Relaxed structures: SnO2

Biaxial strain was applied to SnO2 in the (100) plane. Positive strain is tensile. The atoms and the rest of the lattice relaxed, so that the only stress is the imposed one.

SnO2 (P42/mnm), +1% biaxial strain in the (100) plane, relaxed in HSE06 (our DFT code):
{"group": "Pnnm", "cell": {"a": 4.695, "b": 4.803, "c": 3.22}, "sites": [["O", "4g", 0.1959, 0.8087, 0.5], ["Sn", "2a", 0, 0, 0]]}

SnO2 (P42/mnm), +1% biaxial strain in the (100) plane, relaxed in r2SCAN (our DFT code):
{"group": "Pnnm", "cell": {"a": 4.699, "b": 4.808, "c": 3.233}, "sites": [["O", "4g", 0.1963, 0.8088, 0.5], ["Sn", "2a", 0, 0, 0]]}

SnO2 (P42/mnm), +1% biaxial strain in the (100) plane, relaxed in LDA (SIESTA):
{"group": "Pnnm", "cell": {"a": 4.68, "b": 4.799, "c": 3.273}, "sites": [["O", "4g", 0.1977, 0.8125, 0.5], ["Sn", "2a", 0, 0, 0]]}

SnO2 (P42/mnm), +2% biaxial strain in the (100) plane, relaxed in HSE06 (our DFT code):
{"group": "Pnnm", "cell": {"a": 4.636, "b": 4.851, "c": 3.252}, "sites": [["O", "4g", 0.197, 0.8104, 0.5], ["Sn", "2a", 0, 0, 0]]}

SnO2 (P42/mnm), +2% biaxial strain in the (100) plane, relaxed in r2SCAN (our DFT code):
{"group": "Pnnm", "cell": {"a": 4.639, "b": 4.855, "c": 3.265}, "sites": [["O", "4g", 0.1977, 0.8106, 0.5], ["Sn", "2a", 0, 0, 0]]}

SnO2 (P42/mnm), +2% biaxial strain in the (100) plane, relaxed in LDA (SIESTA):
{"group": "Pnnm", "cell": {"a": 4.611, "b": 4.846, "c": 3.306}, "sites": [["O", "4g", 0.1988, 0.8141, 0.5], ["Sn", "2a", 0, 0, 0]]}

SnO2 (P42/mnm), +3% biaxial strain in the (100) plane, relaxed in LDA (GPAW):
{"group": "Pnnm", "cell": {"a": 4.522, "b": 4.849, "c": 3.275}, "sites": [["O", "4g", 0.1985, 0.8122, 0.5], ["Sn", "2a", 0, 0, 0]]}

SnO2 (P42/mnm), +3% biaxial strain in the (100) plane, other dimensions held, relaxed in LDA (SIESTA):
{"group": "Pnnm", "cell": {"a": 4.751, "b": 4.894, "c": 3.338}, "sites": [["O", "4g", 0.1943, 0.8112, 0.5], ["Sn", "2a", 0, 0, 0]]}
